Relaxed structures: HfGe2

Films of HfGe2 with (0001) faces were cut to different thicknesses. Each has the bulk's composition, and bare surfaces. The in-plane lattice was held at the bulk's, and all atoms relaxed.

HfGe2 (P6222), relaxed in r2SCAN:
{"group": "P6_222", "cell": {"a": 5.103, "c": 7.015}, "sites": [["Ge", "6i", 0.164, 0.328, 0], ["Hf", "3c", 0, 0.5, "2/3"]]}

HfGe2 (P6222), relaxed in PBEsol:
{"group": "P6_222", "cell": {"a": 5.063, "c": 6.988}, "sites": [["Ge", "6i", 0.1645, 0.329, 0], ["Hf", "3c", 0, 0.5, "2/3"]]}

The (0001) surface of HfGe2 (P6222), 7.0 Å film, relaxed in r2SCAN:
9
Lattice="5.1028 0 0 -2.5514 4.4192 0 0 0 17.6593" pbc="T T F"
Ge -0.124 1.472 6.496
Ge 2.676 2.947 6.496
Hf 2.551 0 6.597
Ge 3.891 0.699 8.83
Hf 1.276 2.21 8.83
Ge -1.34 3.72 8.83
Hf -1.276 2.21 11.063
Ge 1.337 0.628 11.163
Ge 1.214 3.791 11.163

The (0001) surface of HfGe2 (P6222), 7.0 Å film, relaxed in PBEsol:
9
Lattice="5.0626 0 0 -2.5313 4.3843 0 0 0 17.6593" pbc="T T F"
Ge -0.081 1.459 6.495
Ge 2.613 2.926 6.495
Hf 2.531 0 6.584
Ge 3.849 0.701 8.83
Hf 1.266 2.192 8.83
Ge -1.317 3.683 8.83
Hf -1.266 2.192 11.075
Ge 1.304 0.659 11.165
Ge 1.227 3.725 11.165

The (0001) surface of HfGe2 (P6222), 11.6 Å film, relaxed in r2SCAN:
15
Lattice="5.1028 0 0 -2.5514 4.4192 0 0 0 22.3187" pbc="T T F"
Hf 2.552 0 6.538
Ge -0.042 1.491 6.471
Ge 2.593 2.928 6.471
Ge 3.874 0.718 8.806
Hf 1.276 2.21 8.826
Ge -1.322 3.702 8.806
Ge 1.256 0.725 11.159
Hf -1.276 2.21 11.159
Ge 1.296 3.694 11.159
Hf 2.552 0 13.493
Ge -0.007 1.423 13.513
Ge 2.559 2.996 13.513
Ge 3.833 0.782 15.848
Hf 1.276 2.21 15.78
Ge -1.281 3.638 15.848

The (0001) surface of HfGe2 (P6222), 11.6 Å film, relaxed in PBEsol:
15
Lattice="5.0626 0 0 -2.5313 4.3843 0 0 0 22.3187" pbc="T T F"
Hf 2.531 0 6.549
Ge -0.036 1.471 6.488
Ge 2.567 2.914 6.488
Ge 3.829 0.712 8.822
Hf 1.266 2.192 8.83
Ge -1.297 3.672 8.822
Ge 1.249 0.721 11.159
Hf -1.266 2.192 11.159
Ge 1.282 3.663 11.159
Hf 2.531 0 13.488
Ge 0 1.425 13.497
Ge 2.531 2.96 13.497
Ge 3.807 0.767 15.831
Hf 1.266 2.192 15.77
Ge -1.276 3.618 15.831

The (0001) surface of HfGe2 (P6222), 16.3 Å film, relaxed in r2SCAN:
21
Lattice="5.1028 0 0 -2.5514 4.4192 0 0 0 26.978" pbc="T T F"
Hf 2.552 0 6.536
Ge -0.057 1.487 6.471
Ge 2.608 2.933 6.471
Ge 3.87 0.713 8.807
Hf 1.276 2.21 8.814
Ge -1.319 3.707 8.806
Hf -1.276 2.21 11.14
Ge 1.258 0.725 11.159
Ge 1.294 3.694 11.159
Hf 2.551 0 13.489
Ge 0 1.455 13.489
Ge 2.551 2.965 13.489
Ge 3.845 0.725 15.819
Hf 1.276 2.21 15.838
Ge -1.293 3.694 15.819
Ge 1.233 0.713 18.171
Hf -1.276 2.21 18.164
Ge 1.319 3.707 18.172
Hf 2.551 0 20.442
Ge 0.057 1.487 20.507
Ge 2.495 2.933 20.507

The (0001) surface of HfGe2 (P6222), 16.3 Å film, relaxed in PBEsol:
21
Lattice="5.0626 0 0 -2.5313 4.3843 0 0 0 26.978" pbc="T T F"
Ge -0.049 1.467 6.498
Ge 2.581 2.918 6.499
Hf 2.531 0 6.557
Ge 3.824 0.708 8.834
Hf 1.266 2.192 8.828
Ge -1.293 3.677 8.834
Ge 1.249 0.723 11.169
Hf -1.266 2.192 11.151
Ge 1.282 3.662 11.169
Hf 2.531 0 13.489
Ge 0 1.447 13.489
Ge 2.531 2.937 13.489
Ge 3.813 0.723 15.809
Hf 1.266 2.192 15.827
Ge -1.282 3.662 15.809
Ge 1.238 0.708 18.144
Ge 1.293 3.677 18.144
Hf -1.266 2.192 18.15
Hf 2.531 0 20.421
Ge 0.049 1.467 20.48
Ge 2.481 2.918 20.479

The (0001) surface of HfGe2 (P6222), 21.0 Å film, relaxed in r2SCAN:
27
Lattice="5.1028 0 0 -2.5514 4.4192 0 0 0 31.6374" pbc="T T F"
Hf 2.552 0 6.543
Ge -0.087 1.468 6.478
Ge 2.639 2.951 6.478
Ge 3.863 0.713 8.809
Hf 1.276 2.21 8.794
Ge -1.312 3.706 8.809
Hf -1.276 2.21 11.135
Ge 1.253 0.73 11.153
Ge 1.298 3.69 11.153
Hf 2.551 0 13.481
Ge -0.004 1.449 13.486
Ge 2.556 2.97 13.486
Ge 3.842 0.728 15.819
Hf 1.276 2.21 15.819
Ge -1.291 3.691 15.819
Ge 1.257 0.721 18.151
Hf -1.276 2.21 18.157
Ge 1.294 3.698 18.151
Hf 2.551 0 20.502
Ge 0.005 1.45 20.484
Ge 2.546 2.969 20.484
Ge 3.866 0.717 22.828
Hf 1.276 2.21 22.843
Ge -1.314 3.702 22.829
Hf -1.276 2.209 25.094
Ge 1.315 0.658 25.16
Ge 1.236 3.761 25.16

The (0001) surface of HfGe2 (P6222), 21.0 Å film, relaxed in PBEsol:
27
Lattice="5.0626 0 0 -2.5313 4.3843 0 0 0 31.6374" pbc="T T F"
Ge -0.065 1.457 6.508
Ge 2.596 2.927 6.508
Hf 2.531 0 6.568
Ge 3.819 0.707 8.842
Hf 1.265 2.192 8.823
Ge -1.288 3.677 8.842
Ge 1.246 0.725 11.173
Hf -1.266 2.192 11.155
Ge 1.285 3.658 11.173
Hf 2.531 0 13.489
Ge -0.004 1.442 13.496
Ge 2.535 2.942 13.496
Ge 3.81 0.723 15.819
Hf 1.266 2.192 15.819
Ge -1.279 3.661 15.819
Ge 1.251 0.718 18.141
Hf -1.266 2.192 18.148
Ge 1.28 3.667 18.141
Hf 2.531 0 20.482
Ge 0.005 1.442 20.465
Ge 2.526 2.942 20.465
Ge 3.828 0.724 22.795
Hf 1.266 2.192 22.815
Ge -1.297 3.661 22.795
Ge 1.295 0.672 25.13
Hf -1.266 2.192 25.069
Ge 1.237 3.713 25.13
